Relaxed structures: SnSi2Ge3

Shear strain was applied to SnSi2Ge3 between [100] and [001]. The strain is the decrease of the right angle between them, in hundredths of a radian. Indices refer to the conventional cell of the ordered crystal (I-4m2). On the cubic axes of the simpler crystal in which Si and Sn aren't told apart, [001] is of the type <100> and [100] is of the type <110>. Only the atoms relaxed in the strained cells.

SnSi2Ge3 (I-4m2), +1.2% shear strain between [100] and [001], relaxed in PBE (GPAW):
{"group": "Cm", "cell": {"a": 17.909, "b": 4.095, "c": 4.095, "beta": 102.53}, "sites": [["Ge", "2a", 0.0939, 0, 0.5967], ["Ge", "2a", 0.25, 0.5, 0.2507], ["Ge", "2a", 0.4061, 0, 0.9059], ["Si", "2a", 0.1715, 0, 0.1722], ["Si", "2a", 0.3285, 0.5, 0.8273], ["Sn", "2a", 0, 0.5, 0.4972]]}

SnSi2Ge3 (I-4m2), +2.4% shear strain between [100] and [001], relaxed in PBE (GPAW):
{"group": "Cm", "cell": {"a": 17.862, "b": 4.095, "c": 4.095, "beta": 101.88}, "sites": [["Ge", "2a", 0.0939, 0, 0.5995], ["Ge", "2a", 0.25, 0.5, 0.2514], ["Ge", "2a", 0.4061, 0, 0.9058], ["Si", "2a", 0.1715, 0, 0.173], ["Si", "2a", 0.3286, 0.5, 0.826], ["Sn", "2a", 0.0001, 0.5, 0.4944]]}

SnSi2Ge3 (I-4m2), +3.6% shear strain between [100] and [001], relaxed in PBE (GPAW):
{"group": "Cm", "cell": {"a": 17.816, "b": 4.095, "c": 4.096, "beta": 101.22}, "sites": [["Ge", "2a", 0.0939, 0, 0.6021], ["Ge", "2a", 0.25, 0.5, 0.2521], ["Ge", "2a", 0.406, 0, 0.9059], ["Si", "2a", 0.1715, 0, 0.1736], ["Si", "2a", 0.3286, 0.5, 0.8246], ["Sn", "2a", 0.0001, 0.5, 0.4917]]}
